Relaxed structures: CoTa2O6

Films of CoTa2O6 with (001) faces were cut to different thicknesses. Each has the bulk's composition, and bare surfaces. The in-plane lattice was held at the bulk's, and all atoms relaxed.

The (001) surface of CoTa2O6 (P42/mnm), 4.5 Å film, spin-polarized, relaxed in r2SCAN (VASP):
9
Lattice="4.748 0 0 0 4.748 0 0 0 16.1131" pbc="T T F"
O 1.183 1.183 5.928
O 3.565 3.565 5.928
Ta 0 0 6.607
O 3.783 0.965 8.057
Co 2.374 2.374 8.057
O 0.965 3.783 8.057
Ta 0 0 9.506
O 1.183 1.183 10.185
O 3.565 3.565 10.185

The (001) surface of CoTa2O6 (P42/mnm), 4.5 Å film, spin-polarized, relaxed in PBEsol (VASP):
9
Lattice="4.7534 0 0 0 4.7534 0 0 0 16.1131" pbc="T T F"
O 1.14 1.14 5.827
O 3.614 3.614 5.827
Ta 0 0 6.616
O 3.759 0.995 8.057
Co 2.377 2.377 8.057
O 0.995 3.759 8.057
Ta 0 0 9.497
O 1.14 1.14 10.286
O 3.614 3.614 10.286

The (001) surface of CoTa2O6 (P42/mnm), 9.0 Å film, spin-polarized, relaxed in r2SCAN (VASP):
18
Lattice="4.748 0 0 0 4.748 0 0 0 20.6146" pbc="T T F"
O 1.247 1.247 6.129
O 3.501 3.501 6.129
Ta 0 0 6.754
Co 2.374 2.374 7.219
O 3.813 0.935 8.075
O 0.935 3.813 8.075
O 1.39 1.39 9.589
O 3.358 3.358 9.589
Ta 0 0 9.755
Ta 2.374 2.374 10.86
O 3.764 0.984 11.025
O 0.984 3.764 11.025
O 1.439 1.439 12.54
O 3.309 3.309 12.54
Co 0 0 13.396
Ta 2.374 2.374 13.861
O 3.621 1.127 14.486
O 1.127 3.621 14.486

The (001) surface of CoTa2O6 (P42/mnm), 9.0 Å film, spin-polarized, relaxed in PBEsol (VASP):
18
Lattice="4.7534 0 0 0 4.7534 0 0 0 20.6146" pbc="T T F"
O 1.256 1.256 6.17
O 3.497 3.497 6.17
Ta 0 0 6.782
Co 2.377 2.377 7.227
O 3.807 0.946 8.087
O 0.946 3.807 8.087
O 1.388 1.388 9.589
O 3.365 3.365 9.589
Ta 0 0 9.763
Ta 2.377 2.377 10.852
O 3.765 0.989 11.026
O 0.989 3.765 11.026
O 1.431 1.431 12.528
O 3.323 3.323 12.528
Co 0 0 13.387
Ta 2.377 2.377 13.832
O 3.633 1.121 14.445
O 1.121 3.633 14.445

The (001) surface of CoTa2O6 (P42/mnm), 18.0 Å film, spin-polarized, relaxed in r2SCAN (VASP):
36
Lattice="4.748 0 0 0 4.748 0 0 0 29.6178" pbc="T T F"
O 1.254 1.254 6.046
O 3.494 3.494 6.046
Ta 0 0 6.644
Co 2.374 2.374 7.17
O 3.816 0.932 7.972
O 0.932 3.816 7.972
Ta 0 0 9.621
O 1.388 1.388 9.574
O 3.36 3.36 9.574
Ta 2.374 2.374 10.917
O 3.78 0.968 10.959
O 0.968 3.78 10.959
O 1.472 1.472 12.505
O 3.276 3.276 12.505
Co 0 0 12.579
Ta 2.374 2.374 14.039
O 3.777 0.971 14.141
O 0.971 3.777 14.141
O 1.403 1.403 15.477
O 3.345 3.345 15.477
Ta 0 0 15.578
Co 2.374 2.374 17.039
O 3.846 0.902 17.113
O 0.902 3.846 17.113
Ta 0 0 18.701
O 1.406 1.406 18.659
O 3.342 3.342 18.659
O 3.762 0.986 20.044
Ta 2.374 2.374 19.997
O 0.986 3.762 20.044
O 1.442 1.442 21.646
O 3.306 3.306 21.646
Co 0 0 22.447
Ta 2.374 2.374 22.974
O 3.628 1.12 23.572
O 1.12 3.628 23.572

The (001) surface of CoTa2O6 (P42/mnm), 18.0 Å film, spin-polarized, relaxed in PBEsol (VASP):
36
Lattice="4.7534 0 0 0 4.7534 0 0 0 29.6178" pbc="T T F"
O 1.264 1.264 6.164
O 3.49 3.49 6.164
Ta 0 0 6.748
Co 2.377 2.377 7.26
O 3.81 0.943 8.06
O 0.943 3.81 8.06
O 1.387 1.387 9.633
O 3.367 3.367 9.633
Ta 0 0 9.703
O 3.78 0.974 11.035
Ta 2.377 2.377 10.965
O 0.974 3.78 11.035
O 1.465 1.465 12.54
O 3.288 3.288 12.54
Co 0 0 12.602
O 3.78 0.974 14.127
Ta 2.377 2.377 14.061
O 0.974 3.78 14.127
O 1.403 1.403 15.491
O 3.35 3.35 15.491
Ta 0 0 15.557
Co 2.377 2.377 17.015
O 3.842 0.912 17.077
O 0.912 3.842 17.077
O 1.403 1.403 18.582
O 3.35 3.35 18.582
Ta 0 0 18.653
Ta 2.377 2.377 19.915
O 3.763 0.99 19.985
O 0.99 3.763 19.985
O 1.433 1.433 21.558
O 3.32 3.32 21.558
Co 0 0 22.357
Ta 2.377 2.377 22.869
O 3.64 1.113 23.453
O 1.113 3.64 23.453
